Relaxed structures: FeCo4Al5

One point defect at a time was put into FeCo4Al5: Al vacancy (site 2 of 3); Fe vacancy; Co vacancy (site 1 of 2). The perfect cell has 40 atoms. Its lattice was held, and the atoms relaxed.

FeCo4Al5 (P4/mmm), spin-polarized, relaxed in r2SCAN:
{"group": "P4/mmm", "cell": {"a": 2.826, "c": 14.159}, "sites": [["Al", "1d", 0.5, 0.5, 0.5], ["Al", "2h", 0.5, 0.5, 0.0991], ["Al", "2h", 0.5, 0.5, 0.2999], ["Co", "2g", 0, 0, 0.2018], ["Co", "2g", 0, 0, 0.4006], ["Fe", "1a", 0, 0, 0]]}

A neutral Al vacancy (site 2 of 3) in FeCo4Al5 (P4/mmm), 40-atom cell, spin-polarized, relaxed in PBEsol:
{"group": "I4mm", "cell": {"a": 5.648, "c": 28.292}, "sites": [["Al", "2a", 0, 0, 0.0997], ["Al", "2a", 0, 0, 0.197], ["Al", "2a", 0, 0, 0.3985], ["Al", "2a", 0, 0, 0.4993], ["Al", "2a", 0, 0, 0.5996], ["Al", "2a", 0, 0, 0.7027], ["Al", "2a", 0, 0, 0.7998], ["Al", "2a", 0, 0, 0.898], ["Al", "2a", 0, 0, 0.9994], ["Al", "4b", 0, 0.5, 0.0998], ["Al", "4b", 0, 0.5, 0.2002], ["Al", "4b", 0, 0.5, 0.3024], ["Al", "4b", 0, 0.5, 0.3994], ["Al", "4b", 0, 0.5, 0.4995], ["Co", "8c", 0.2474, 0.2474, 0.3498], ["Co", "8c", 0.2478, 0.2478, 0.6496], ["Co", "8c", 0.2497, 0.2497, 0.9497], ["Co", "8c", 0.25, 0.25, 0.5496], ["Fe", "8c", 0.2317, 0.2317, 0.2523]]}

A neutral Al vacancy (site 2 of 3) in FeCo4Al5 (P4/mmm), 40-atom cell, spin-polarized, relaxed in r2SCAN (doubtful):
{"group": "I4mm", "cell": {"a": 5.652, "c": 28.317}, "sites": [["Al", "2a", 0, 0, 0.0982], ["Al", "2a", 0, 0, 0.1915], ["Al", "2a", 0, 0, 0.3992], ["Al", "2a", 0, 0, 0.4997], ["Al", "2a", 0, 0, 0.5984], ["Al", "2a", 0, 0, 0.7011], ["Al", "2a", 0, 0, 0.8018], ["Al", "2a", 0, 0, 0.8993], ["Al", "2a", 0, 0, 0.9998], ["Al", "4b", 0, 0.5, 0.0988], ["Al", "4b", 0, 0.5, 0.1975], ["Al", "4b", 0, 0.5, 0.305], ["Al", "4b", 0, 0.5, 0.4005], ["Al", "4b", 0, 0.5, 0.5], ["Co", "8c", 0.2463, 0.2463, 0.6488], ["Co", "8c", 0.2484, 0.2484, 0.3509], ["Co", "8c", 0.25, 0.25, 0.5491], ["Co", "8c", 0.25, 0.25, 0.9501], ["Fe", "8c", 0.2201, 0.2201, 0.2531]]}

A neutral Fe vacancy in FeCo4Al5 (P4/mmm), 40-atom cell, spin-polarized, relaxed in PBEsol:
{"group": "I4/mmm", "cell": {"a": 5.648, "c": 28.292}, "sites": [["Al", "8f", 0.25, 0.25, 0.25], ["Al", "16m", 0.2483, 0.2483, 0.049], ["Al", "16m", 0.2495, 0.2495, 0.3503], ["Co", "4e", 0, 0, 0.1011], ["Co", "4e", 0, 0, 0.2004], ["Co", "4e", 0, 0, 0.2999], ["Co", "4e", 0, 0, 0.3995], ["Co", "8g", 0, 0.5, 0.0995], ["Co", "8g", 0, 0.5, 0.1999], ["Fe", "2b", 0, 0, 0.5], ["Fe", "4c", 0, 0.5, 0]]}

A neutral Fe vacancy in FeCo4Al5 (P4/mmm), 40-atom cell, spin-polarized, relaxed in r2SCAN (doubtful):
{"group": "I4/mmm", "cell": {"a": 5.652, "c": 28.317}, "sites": [["Al", "8f", 0.25, 0.25, 0.25], ["Al", "16m", 0.2469, 0.2469, 0.0503], ["Al", "16m", 0.2497, 0.2497, 0.3496], ["Co", "4e", 0, 0, 0.1021], ["Co", "4e", 0, 0, 0.2008], ["Co", "4e", 0, 0, 0.2997], ["Co", "4e", 0, 0, 0.399], ["Co", "8g", 0, 0.5, 0.1004], ["Co", "8g", 0, 0.5, 0.2003], ["Fe", "2b", 0, 0, 0.5], ["Fe", "4c", 0, 0.5, 0]]}

A neutral Co vacancy (site 1 of 2) in FeCo4Al5 (P4/mmm), 40-atom cell, spin-polarized, relaxed in PBEsol:
{"group": "I4mm", "cell": {"a": 5.648, "c": 28.292}, "sites": [["Al", "8c", 0.2461, 0.2461, 0.1493], ["Al", "8c", 0.2477, 0.2477, 0.0499], ["Al", "8c", 0.249, 0.249, 0.4508], ["Al", "8c", 0.2494, 0.2494, 0.7498], ["Al", "8c", 0.2499, 0.2499, 0.3502], ["Co", "2a", 0, 0, 0.2013], ["Co", "2a", 0, 0, 0.3001], ["Co", "2a", 0, 0, 0.3994], ["Co", "2a", 0, 0, 0.6009], ["Co", "2a", 0, 0, 0.6997], ["Co", "2a", 0, 0, 0.7997], ["Co", "2a", 0, 0, 0.8992], ["Co", "4b", 0, 0.5, 0.1007], ["Co", "4b", 0, 0.5, 0.1992], ["Co", "4b", 0, 0.5, 0.2996], ["Co", "4b", 0, 0.5, 0.3994], ["Fe", "2a", 0, 0, 0.5004], ["Fe", "2a", 0, 0, 0.9988], ["Fe", "4b", 0, 0.5, 0.0012]]}

A neutral Co vacancy (site 1 of 2) in FeCo4Al5 (P4/mmm), 40-atom cell, spin-polarized, relaxed in r2SCAN (doubtful):
{"group": "I4mm", "cell": {"a": 5.652, "c": 28.317}, "sites": [["Al", "8c", 0.2437, 0.2437, 0.447], ["Al", "8c", 0.2445, 0.2445, 0.1507], ["Al", "8c", 0.2492, 0.2492, 0.8487], ["Al", "8c", 0.2493, 0.2493, 0.7498], ["Al", "8c", 0.2499, 0.2499, 0.054], ["Co", "2a", 0, 0, 0.2024], ["Co", "2a", 0, 0, 0.2996], ["Co", "2a", 0, 0, 0.3969], ["Co", "2a", 0, 0, 0.6031], ["Co", "2a", 0, 0, 0.7001], ["Co", "2a", 0, 0, 0.7992], ["Co", "2a", 0, 0, 0.8989], ["Co", "4b", 0, 0.5, 0.1023], ["Co", "4b", 0, 0.5, 0.2002], ["Co", "4b", 0, 0.5, 0.2992], ["Co", "4b", 0, 0.5, 0.3978], ["Fe", "2a", 0, 0, 0.5011], ["Fe", "2a", 0, 0, 0.9972], ["Fe", "4b", 0, 0.5, 0.0007]]}
